Relaxed structures: V3Pd4

In V3Pd4, every Pd atom was replaced by Cu, Zn or Ag. Each began in the structure of V3Pd4, and the atoms and the lattice relaxed within its symmetry.

V3Pd4 (P6/mmm), relaxed in vdW-DF-cx (VASP):
{"group": "P6/mmm", "cell": {"a": 4.774, "c": 4.91}, "sites": [["Pd", "2d", "1/3", "2/3", 0.5], ["Pd", "2e", 0, 0, 0.255], ["V", "3f", 0, 0.5, 0]]}

V3Pd4 (P6/mmm), relaxed in OFR2 (VASP):
{"group": "P6/mmm", "cell": {"a": 4.784, "c": 4.903}, "sites": [["Pd", "2d", "1/3", "2/3", 0.5], ["Pd", "2e", 0, 0, 0.2552], ["V", "3f", 0, 0.5, 0]]}

V3Pd4 (P6/mmm), relaxed in r2SCAN+SOC (our DFT code):
{"group": "P6/mmm", "cell": {"a": 4.802, "c": 4.932}, "sites": [["Pd", "2d", "1/3", "2/3", 0.5], ["Pd", "2e", 0, 0, 0.2551], ["V", "3f", 0, 0.5, 0]]}

V3Pd4 (P6/mmm), relaxed in HISS (our DFT code):
{"group": "P6/mmm", "cell": {"a": 4.769, "c": 4.93}, "sites": [["Pd", "2d", "1/3", "2/3", 0.5], ["Pd", "2e", 0, 0, 0.2565], ["V", "3f", 0, 0.5, 0]]}

V3Pd4 (P6/mmm), relaxed in HSE06 (our DFT code):
{"group": "P6/mmm", "cell": {"a": 4.786, "c": 4.924}, "sites": [["Pd", "2d", "1/3", "2/3", 0.5], ["Pd", "2e", 0, 0, 0.2553], ["V", "3f", 0, 0.5, 0]]}

V3Pd4 (P6/mmm), relaxed in LDA (SIESTA):
{"group": "P6/mmm", "cell": {"a": 4.721, "c": 4.874}, "sites": [["Pd", "2d", "1/3", "2/3", 0.5], ["Pd", "2e", 0, 0, 0.2549], ["V", "3f", 0, 0.5, 0]]}

V3Cu4 (P6/mmm), relaxed in PBEsol (our DFT code):
{"group": "P6/mmm", "cell": {"a": 4.585, "c": 4.764}, "sites": [["Cu", "2d", "1/3", "2/3", 0.5], ["Cu", "2e", 0, 0, 0.2623], ["V", "3f", 0, 0.5, 0]]}

V3Cu4 (P6/mmm), relaxed in vdW-DF-cx (VASP):
{"group": "P6/mmm", "cell": {"a": 4.598, "c": 4.783}, "sites": [["Cu", "2d", "1/3", "2/3", 0.5], ["Cu", "2e", 0, 0, 0.2624], ["V", "3f", 0, 0.5, 0]]}

V3Cu4 (P6/mmm), relaxed in r2SCAN+SOC (our DFT code):
{"group": "P6/mmm", "cell": {"a": 4.606, "c": 4.794}, "sites": [["Cu", "2d", "1/3", "2/3", 0.5], ["Cu", "2e", 0, 0, 0.2631], ["V", "3f", 0, 0.5, 0]]}

V3Cu4 (P6/mmm), relaxed in HISS (our DFT code):
{"group": "P6/mmm", "cell": {"a": 4.57, "c": 4.885}, "sites": [["Cu", "2d", "1/3", "2/3", 0.5], ["Cu", "2e", 0, 0, 0.2654], ["V", "3f", 0, 0.5, 0]]}

V3Cu4 (P6/mmm), relaxed in HSE06 (our DFT code):
{"group": "P6/mmm", "cell": {"a": 4.595, "c": 4.879}, "sites": [["Cu", "2d", "1/3", "2/3", 0.5], ["Cu", "2e", 0, 0, 0.2642], ["V", "3f", 0, 0.5, 0]]}

V3Cu4 (P6/mmm), relaxed in LDA (SIESTA):
{"group": "P6/mmm", "cell": {"a": 4.523, "c": 4.73}, "sites": [["Cu", "2d", "1/3", "2/3", 0.5], ["Cu", "2e", 0, 0, 0.2641], ["V", "3f", 0, 0.5, 0]]}

V3Zn4 (P6/mmm), unstable to distortion according to a learned potential, relaxed in PBEsol (our DFT code):
{"group": "P6/mmm", "cell": {"a": 4.791, "c": 4.893}, "sites": [["V", "3f", 0, 0.5, 0], ["Zn", "2d", "1/3", "2/3", 0.5], ["Zn", "2e", 0, 0, 0.2492]]}

V3Zn4 (P6/mmm), unstable to distortion according to a learned potential, relaxed in vdW-DF-cx (VASP):
{"group": "P6/mmm", "cell": {"a": 4.806, "c": 4.909}, "sites": [["V", "3f", 0, 0.5, 0], ["Zn", "2d", "1/3", "2/3", 0.5], ["Zn", "2e", 0, 0, 0.2491]]}

V3Zn4 (P6/mmm), unstable to distortion according to a learned potential, relaxed in r2SCAN+SOC (our DFT code):
{"group": "P6/mmm", "cell": {"a": 4.822, "c": 4.92}, "sites": [["V", "3f", 0, 0.5, 0], ["Zn", "2d", "1/3", "2/3", 0.5], ["Zn", "2e", 0, 0, 0.2488]]}

V3Zn4 (P6/mmm), unstable to distortion according to a learned potential, relaxed in HISS (our DFT code):
{"group": "P6/mmm", "cell": {"a": 4.802, "c": 4.989}, "sites": [["V", "3f", 0, 0.5, 0], ["Zn", "2d", "1/3", "2/3", 0.5], ["Zn", "2e", 0, 0, 0.248]]}

V3Zn4 (P6/mmm), unstable to distortion according to a learned potential, relaxed in HSE06 (our DFT code):
{"group": "P6/mmm", "cell": {"a": 4.825, "c": 4.99}, "sites": [["V", "3f", 0, 0.5, 0], ["Zn", "2d", "1/3", "2/3", 0.5], ["Zn", "2e", 0, 0, 0.2474]]}

V3Zn4 (P6/mmm), unstable to distortion according to a learned potential, relaxed in LDA (SIESTA):
{"group": "P6/mmm", "cell": {"a": 4.692, "c": 4.843}, "sites": [["V", "3f", 0, 0.5, 0], ["Zn", "2d", "1/3", "2/3", 0.5], ["Zn", "2e", 0, 0, 0.2535]]}

V3Ag4 (P6/mmm), relaxed in PBEsol (our DFT code):
{"group": "P6/mmm", "cell": {"a": 4.792, "c": 5.306}, "sites": [["Ag", "2d", "1/3", "2/3", 0.5], ["Ag", "2e", 0, 0, 0.2581], ["V", "3f", 0, 0.5, 0]]}

V3Ag4 (P6/mmm), relaxed in vdW-DF-cx (VASP):
{"group": "P6/mmm", "cell": {"a": 4.797, "c": 5.316}, "sites": [["Ag", "2d", "1/3", "2/3", 0.5], ["Ag", "2e", 0, 0, 0.2584], ["V", "3f", 0, 0.5, 0]]}

V3Ag4 (P6/mmm), relaxed in OFR2 (VASP):
{"group": "P6/mmm", "cell": {"a": 4.809, "c": 5.309}, "sites": [["Ag", "2d", "1/3", "2/3", 0.5], ["Ag", "2e", 0, 0, 0.2579], ["V", "3f", 0, 0.5, 0]]}

V3Ag4 (P6/mmm), relaxed in r2SCAN+SOC (our DFT code):
{"group": "P6/mmm", "cell": {"a": 4.826, "c": 5.365}, "sites": [["Ag", "2d", "1/3", "2/3", 0.5], ["Ag", "2e", 0, 0, 0.2582], ["V", "3f", 0, 0.5, 0]]}

V3Ag4 (P6/mmm), relaxed in HISS (our DFT code):
{"group": "P6/mmm", "cell": {"a": 4.793, "c": 5.42}, "sites": [["Ag", "2d", "1/3", "2/3", 0.5], ["Ag", "2e", 0, 0, 0.2589], ["V", "3f", 0, 0.5, 0]]}

V3Ag4 (P6/mmm), relaxed in HSE06 (our DFT code):
{"group": "P6/mmm", "cell": {"a": 4.808, "c": 5.417}, "sites": [["Ag", "2d", "1/3", "2/3", 0.5], ["Ag", "2e", 0, 0, 0.2585], ["V", "3f", 0, 0.5, 0]]}

V3Ag4 (P6/mmm), relaxed in LDA (SIESTA):
{"group": "P6/mmm", "cell": {"a": 4.746, "c": 5.269}, "sites": [["Ag", "2d", "1/3", "2/3", 0.5], ["Ag", "2e", 0, 0, 0.2587], ["V", "3f", 0, 0.5, 0]]}

V3Ag4 (P6/mmm), held on the lattice of V3Pd4, relaxed in r2SCAN (our DFT code):
{"group": "P6/mmm", "cell": {"a": 4.802, "c": 4.931}, "sites": [["Ag", "2d", "1/3", "2/3", 0.5], ["Ag", "2e", 0, 0, 0.2562], ["V", "3f", 0, 0.5, 0]]}

V3Ag4 (P6/mmm), held on the lattice of V3Pd4, relaxed in PBEsol (our DFT code):
{"group": "P6/mmm", "cell": {"a": 4.767, "c": 4.905}, "sites": [["Ag", "2d", "1/3", "2/3", 0.5], ["Ag", "2e", 0, 0, 0.256], ["V", "3f", 0, 0.5, 0]]}

V3Ag4 (P6/mmm), held on the lattice of V3Pd4, relaxed in vdW-DF-cx (VASP):
{"group": "P6/mmm", "cell": {"a": 4.774, "c": 4.91}, "sites": [["Ag", "2d", "1/3", "2/3", 0.5], ["Ag", "2e", 0, 0, 0.2562], ["V", "3f", 0, 0.5, 0]]}

V3Ag4 (P6/mmm), held on the lattice of V3Pd4, relaxed in r2SCAN+SOC (our DFT code):
{"group": "P6/mmm", "cell": {"a": 4.802, "c": 4.932}, "sites": [["Ag", "2d", "1/3", "2/3", 0.5], ["Ag", "2e", 0, 0, 0.2562], ["V", "3f", 0, 0.5, 0]]}

V3Ag4 (P6/mmm), held on the lattice of V3Pd4, relaxed in HISS (our DFT code):
{"group": "P6/mmm", "cell": {"a": 4.769, "c": 4.929}, "sites": [["Ag", "2d", "1/3", "2/3", 0.5], ["Ag", "2e", 0, 0, 0.2569], ["V", "3f", 0, 0.5, 0]]}

V3Ag4 (P6/mmm), held on the lattice of V3Pd4, relaxed in HSE06 (our DFT code):
{"group": "P6/mmm", "cell": {"a": 4.786, "c": 4.924}, "sites": [["Ag", "2d", "1/3", "2/3", 0.5], ["Ag", "2e", 0, 0, 0.2565], ["V", "3f", 0, 0.5, 0]]}

V3Ag4 (P6/mmm), held on the lattice of V3Pd4, relaxed in LDA (SIESTA):
{"group": "P6/mmm", "cell": {"a": 4.721, "c": 4.874}, "sites": [["Ag", "2d", "1/3", "2/3", 0.5], ["Ag", "2e", 0, 0, 0.2561], ["V", "3f", 0, 0.5, 0]]}
